Relaxed structures: InAl3AsSb3

Films of InAl3AsSb3 with (010) faces were cut to different thicknesses. Each has the bulk's composition, and bare surfaces. Indices refer to the conventional cell of the ordered crystal (Cm). The in-plane lattice was held at the bulk's, and all atoms relaxed.

InAl3AsSb3 (Cm), relaxed in HSE06:
{"group": "Cm", "cell": {"a": 14.365, "b": 4.342, "c": 7.523, "beta": 100.03}, "sites": [["Al", "2a", 0.2514, 0.5, 0.2317], ["Al", "2a", 0.2571, 0, 0.7698], ["Al", "2a", 0.489, 0.5, 0.9985], ["As", "2a", 0.3134, 0.5, 0.9372], ["In", "2a", 0.0028, 0.5, 0.4993], ["Sb", "2a", 0.0623, 0.5, 0.1687], ["Sb", "2a", 0.0696, 0, 0.7101], ["Sb", "2a", 0.3044, 0, 0.4349]]}

InAl3AsSb3 (Cm), relaxed in PBEsol:
{"group": "Cm", "cell": {"a": 14.326, "b": 4.335, "c": 7.498, "beta": 100.09}, "sites": [["Al", "2a", 0.2517, 0.5, 0.2314], ["Al", "2a", 0.2573, 0, 0.7701], ["Al", "2a", 0.4885, 0.5, 0.9989], ["As", "2a", 0.313, 0.5, 0.9365], ["In", "2a", 0.003, 0.5, 0.4993], ["Sb", "2a", 0.0625, 0.5, 0.1684], ["Sb", "2a", 0.0696, 0, 0.7105], ["Sb", "2a", 0.3044, 0, 0.435]]}

The (010) surface of InAl3AsSb3 (Cm), 4.3 Å film, relaxed in HSE06:
16
Lattice="7.518 0.0042 0 -2.5089 14.1469 0 0 0 15.1701" pbc="T T F"
Sb 3.55 2.65 6.078
Sb 0.932 6.095 6.13
Sb 3.698 12.991 6.093
As -1.463 9.548 6.647
In 3.965 0.112 7.209
Al 1.345 3.677 7.152
Al -1.063 7.269 7.428
Al 4.06 10.722 7.433
Al 0.192 0.196 7.741
Al 5.314 3.648 7.736
In 2.71 7.185 7.961
Al 0.091 10.751 8.017
As -0.208 2.475 8.522
Sb -0.322 13.168 9.039
Sb 4.953 5.918 9.077
Sb 2.296 9.724 9.092

The (010) surface of InAl3AsSb3 (Cm), 4.3 Å film, relaxed in PBEsol:
16
Lattice="7.4966 0.0002 0 -2.5092 14.1077 0 0 0 15.1701" pbc="T T F"
Sb 3.531 2.636 6.095
Sb 0.917 6.058 6.123
Sb 3.673 12.961 6.084
As -1.469 9.516 6.593
In 3.961 0.112 7.243
Al 1.342 3.666 7.2
Al -1.058 7.257 7.434
Al 4.058 10.699 7.433
Al 0.197 0.203 7.736
Al 5.312 3.645 7.737
In 2.706 7.166 7.927
Al 0.087 10.719 7.969
As -0.215 2.462 8.577
Sb -0.338 13.112 9.046
Sb 4.928 5.908 9.085
Sb 2.276 9.689 9.074

The (010) surface of InAl3AsSb3 (Cm), 4.3 Å film, relaxed in r2SCAN:
16
Lattice="7.5307 0.0094 0 -2.5033 14.1544 0 0 0 15.1701" pbc="T T F"
Sb 3.557 2.656 6.077
Sb 0.939 6.105 6.133
Sb 3.715 12.997 6.094
As -1.461 9.551 6.67
Al 1.35 3.683 7.149
In 3.975 0.116 7.208
Al -1.059 7.272 7.433
Al 4.072 10.728 7.435
Al 0.193 0.195 7.736
Al 5.323 3.651 7.734
In 2.723 7.194 7.961
Al 0.098 10.761 8.021
As -0.209 2.474 8.499
Sb -0.312 13.182 9.037
Sb 4.966 5.92 9.076
Sb 2.305 9.734 9.093

The (010) surface of InAl3AsSb3 (Cm), 6.5 Å film, relaxed in HSE06:
24
Lattice="7.518 0.0042 0 -2.5089 14.1469 0 0 0 17.3379" pbc="T T F"
Sb 1.069 6.114 6.096
Sb 4.051 13.26 6.214
Sb 3.711 2.839 6.268
As -1.235 9.684 6.454
In 4.016 0.108 6.804
Al -1.129 7.304 6.939
Al 1.277 3.637 7.018
Al 4.144 10.723 6.994
As -0.217 2.525 8.669
Al 4.878 3.345 8.669
Sb 4.858 6.032 8.669
In 2.141 6.847 8.669
Sb 2.32 9.692 8.669
Al -0.326 10.374 8.669
Sb -0.227 13.063 8.669
Al 4.847 14.126 8.669
Al 1.277 3.637 10.319
Al 4.144 10.723 10.343
Al -1.129 7.304 10.398
In 4.016 0.108 10.533
As -1.235 9.684 10.884
Sb 3.711 2.839 11.069
Sb 4.051 13.26 11.123
Sb 1.069 6.114 11.242

The (010) surface of InAl3AsSb3 (Cm), 6.5 Å film, relaxed in PBEsol:
24
Lattice="7.4966 0.0002 0 -2.5092 14.1077 0 0 0 17.3379" pbc="T T F"
Sb 1.067 6.101 6.09
Sb 4.049 13.226 6.213
Sb 3.709 2.839 6.259
As -1.229 9.66 6.438
In 4.022 0.114 6.832
Al 1.283 3.633 7.04
Al -1.128 7.285 6.963
Al 4.139 10.696 7.026
As -0.228 2.516 8.668
Al 4.848 3.309 8.667
Sb 4.817 5.999 8.668
In 2.095 6.807 8.67
Sb 2.289 9.654 8.67
Al -0.363 10.325 8.669
Sb -0.24 13.018 8.669
Al 4.811 14.084 8.669
Al 1.282 3.634 10.296
Al 4.139 10.697 10.312
Al -1.128 7.284 10.374
In 4.022 0.115 10.505
As -1.229 9.659 10.9
Sb 3.709 2.841 11.075
Sb 4.05 13.227 11.125
Sb 1.066 6.1 11.249

The (010) surface of InAl3AsSb3 (Cm), 6.5 Å film, relaxed in r2SCAN:
24
Lattice="7.5307 0.0094 0 -2.5033 14.1544 0 0 0 17.3379" pbc="T T F"
Sb 1.069 6.118 6.092
Sb 4.073 13.272 6.211
Sb 3.721 2.845 6.265
As -1.236 9.686 6.458
In 4.029 0.112 6.803
Al -1.133 7.308 6.932
Al 1.282 3.638 7.013
Al 4.159 10.731 6.988
As -0.21 2.53 8.669
Al 4.895 3.349 8.669
Sb 4.869 6.041 8.668
In 2.144 6.852 8.669
Sb 2.331 9.704 8.669
Al -0.323 10.38 8.669
Sb -0.214 13.072 8.668
Al 4.87 14.145 8.669
Al 1.282 3.638 10.324
Al 4.159 10.732 10.35
Al -1.133 7.308 10.405
In 4.029 0.112 10.534
As -1.236 9.686 10.879
Sb 3.721 2.845 11.072
Sb 4.073 13.272 11.126
Sb 1.068 6.118 11.245

The (010) surface of InAl3AsSb3 (Cm), 8.7 Å film, relaxed in HSE06:
32
Lattice="7.518 0.0042 0 -2.5089 14.1469 0 0 0 19.5056" pbc="T T F"
Sb 1.07 6.096 5.994
Sb 4.001 13.257 6.102
Sb 3.738 2.843 6.288
As -1.242 9.692 6.52
In 4.046 0.128 6.945
Al 1.356 3.71 7.13
Al -1.02 7.327 7.059
Al 4.165 10.791 7.089
In 2.34 6.933 8.396
Al 7.384 0.047 8.46
Al 5.009 3.412 8.582
As -0.134 2.549 8.715
Sb 2.364 9.738 8.711
Al -0.268 10.421 8.657
Sb -0.236 13.098 8.748
Sb 4.996 6.091 8.814
Sb 3.741 13.165 10.691
Sb 3.618 2.665 10.793
Al 0.986 3.348 10.848
Sb 1.018 6.025 10.757
As -1.389 9.623 10.79
Al 3.754 10.485 10.923
Al 6.129 7.12 11.045
In 1.086 14.006 11.109
Al 0.235 0.253 12.446
Al 5.419 3.718 12.416
Al 0.102 10.783 12.375
In 2.792 7.202 12.56
As 0.013 2.619 12.985
Sb 2.483 9.916 13.217
Sb 5.256 6.184 13.403
Sb -0.185 13.169 13.511

The (010) surface of InAl3AsSb3 (Cm), 8.7 Å film, relaxed in PBEsol:
32
Lattice="7.4966 0.0002 0 -2.5092 14.1077 0 0 0 19.5056" pbc="T T F"
Sb 1.065 6.076 5.98
Sb 3.985 13.224 6.093
Sb 3.728 2.84 6.302
As -1.236 9.666 6.498
In 4.052 0.135 6.995
Al -1.007 7.308 7.085
Al 4.165 10.771 7.116
Al 1.361 3.719 7.172
In 2.322 6.9 8.383
Al 7.351 0.046 8.45
Al 4.987 3.387 8.6
Al -0.287 10.378 8.647
As -0.141 2.54 8.731
Sb 2.341 9.702 8.703
Sb 4.973 6.065 8.831
Sb -0.253 13.053 8.766
Sb 1.001 5.999 10.739
Sb 3.718 13.119 10.674
Sb 3.595 2.648 10.802
As -1.396 9.593 10.774
Al 0.967 3.324 10.858
Al 3.732 10.441 10.905
Al 6.096 7.099 11.055
In 1.067 13.953 11.122
Al 0.106 10.773 12.333
Al 0.248 0.254 12.42
Al 5.419 3.717 12.389
In 2.797 7.189 12.51
As 0.019 2.612 13.007
Sb 2.474 9.894 13.203
Sb 5.239 6.171 13.412
Sb -0.189 13.129 13.525

The (010) surface of InAl3AsSb3 (Cm), 8.7 Å film, relaxed in r2SCAN:
32
Lattice="7.5307 0.0094 0 -2.5033 14.1544 0 0 0 19.5056" pbc="T T F"
Sb 1.073 6.101 5.989
Sb 4.023 13.27 6.102
Sb 3.747 2.85 6.292
As -1.239 9.695 6.527
In 4.057 0.132 6.94
Al -1.023 7.33 7.045
Al 1.356 3.709 7.118
Al 4.179 10.796 7.073
In 2.345 6.936 8.397
Al 7.396 0.057 8.464
Al 5.024 3.417 8.589
As -0.13 2.553 8.709
Sb 2.376 9.748 8.699
Al -0.262 10.427 8.659
Sb -0.227 13.107 8.741
Sb 5.009 6.101 8.805
Sb 3.758 13.178 10.7
Sb 3.628 2.671 10.806
Al 0.99 3.35 10.845
Sb 1.025 6.03 10.764
As -1.382 9.631 10.796
Al 3.772 10.494 10.916
Al 6.145 7.134 11.041
In 1.093 14.013 11.108
Al 5.431 3.719 12.432
Al 0.105 10.787 12.387
Al 0.229 0.252 12.46
In 2.805 7.209 12.565
As 0.013 2.618 12.978
Sb 2.496 9.927 13.213
Sb 5.275 6.193 13.403
Sb -0.179 13.178 13.516

The (010) surface of InAl3AsSb3 (Cm), 10.8 Å film, relaxed in HSE06:
40
Lattice="7.518 0.0042 0 -2.5089 14.1469 0 0 0 21.6733" pbc="T T F"
Sb 1.11 6.105 6.027
Sb 4.072 13.296 6.17
Sb 3.739 2.874 6.298
As -1.189 9.726 6.546
In 4.08 0.155 6.855
Al -1.003 7.348 6.997
Al 4.209 10.808 7.087
Al 1.354 3.712 7.154
In 2.319 6.934 8.473
Al 7.423 0.057 8.559
Al 4.993 3.424 8.612
Sb -0.2 13.1 8.61
As -0.148 2.56 8.749
Sb 4.98 6.093 8.681
Sb 2.393 9.748 8.686
Al -0.226 10.438 8.701
Sb 3.647 2.72 10.836
Al 0.992 3.371 10.836
Sb 1.017 6.051 10.836
Al 6.116 7.158 10.836
As -1.317 9.648 10.836
Al 3.834 10.509 10.836
Sb 3.869 13.21 10.836
In 1.2 14.057 10.836
As -0.148 2.56 12.924
Sb 4.98 6.093 12.991
Sb 2.393 9.748 12.987
Al -0.226 10.438 12.972
Al 7.423 0.057 13.114
Al 4.993 3.424 13.061
Sb -0.2 13.1 13.062
In 2.319 6.934 13.2
Al 1.354 3.712 14.519
Al 4.209 10.808 14.585
Al -1.003 7.348 14.676
In 4.08 0.155 14.818
As -1.189 9.726 15.126
Sb 3.739 2.874 15.374
Sb 4.072 13.296 15.503
Sb 1.11 6.105 15.645

The (010) surface of InAl3AsSb3 (Cm), 10.8 Å film, relaxed in PBEsol:
40
Lattice="7.4966 0.0002 0 -2.5092 14.1077 0 0 0 21.6733" pbc="T T F"
Sb 1.116 6.09 6.025
Sb 4.064 13.263 6.172
Sb 3.726 2.873 6.301
As -1.177 9.708 6.538
In 4.087 0.165 6.895
Al -0.987 7.335 7.023
Al 4.212 10.789 7.128
Al 1.357 3.717 7.191
In 2.298 6.899 8.479
Al 7.392 0.052 8.563
Al 4.967 3.399 8.617
Sb -0.212 13.058 8.616
Sb 4.957 6.064 8.683
Sb 2.372 9.711 8.687
Al -0.242 10.399 8.706
As -0.16 2.549 8.755
Sb 3.623 2.711 10.836
Al 0.975 3.351 10.836
Sb 0.999 6.027 10.836
Al 6.081 7.134 10.836
As -1.322 9.618 10.836
Al 3.813 10.466 10.836
Sb 3.853 13.163 10.837
In 1.191 14.014 10.836
As -0.16 2.549 12.918
Sb 4.957 6.064 12.99
Sb 2.371 9.711 12.985
Al -0.242 10.399 12.967
Al 7.392 0.052 13.11
Al 4.967 3.399 13.055
Sb -0.212 13.058 13.057
In 2.298 6.9 13.194
Al 1.357 3.717 14.482
Al 4.212 10.789 14.544
Al -0.987 7.335 14.65
In 4.086 0.165 14.778
As -1.177 9.708 15.135
Sb 3.726 2.873 15.372
Sb 4.064 13.263 15.501
Sb 1.116 6.091 15.648

The (010) surface of InAl3AsSb3 (Cm), 10.8 Å film, relaxed in r2SCAN:
40
Lattice="7.5307 0.0094 0 -2.5033 14.1544 0 0 0 21.6733" pbc="T T F"
Sb 1.111 6.111 6.021
Sb 4.093 13.308 6.165
Sb 3.748 2.878 6.295
As -1.189 9.728 6.553
In 4.092 0.157 6.853
Al -1.006 7.353 6.989
Al 1.358 3.713 7.143
Al 4.224 10.816 7.076
In 2.323 6.938 8.472
Al 7.44 0.067 8.557
Al 5.008 3.428 8.611
Sb -0.188 13.109 8.609
As -0.142 2.564 8.744
Sb 4.991 6.101 8.676
Sb 2.403 9.76 8.68
Al -0.222 10.444 8.702
Sb 3.657 2.726 10.836
Al 0.996 3.371 10.836
Sb 1.017 6.055 10.836
Al 6.126 7.169 10.836
As -1.314 9.652 10.836
Al 3.849 10.518 10.836
Sb 3.89 13.223 10.836
In 1.217 14.068 10.836
As -0.142 2.564 12.929
Sb 4.991 6.101 12.997
Sb 2.403 9.76 12.993
Al -0.222 10.444 12.97
Al 7.44 0.067 13.115
Al 5.008 3.428 13.062
Sb -0.188 13.109 13.064
In 2.323 6.938 13.201
Al 1.358 3.713 14.53
Al 4.224 10.816 14.597
Al -1.006 7.353 14.684
In 4.092 0.157 14.82
As -1.189 9.728 15.12
Sb 3.748 2.878 15.378
Sb 4.093 13.308 15.507
Sb 1.111 6.111 15.651
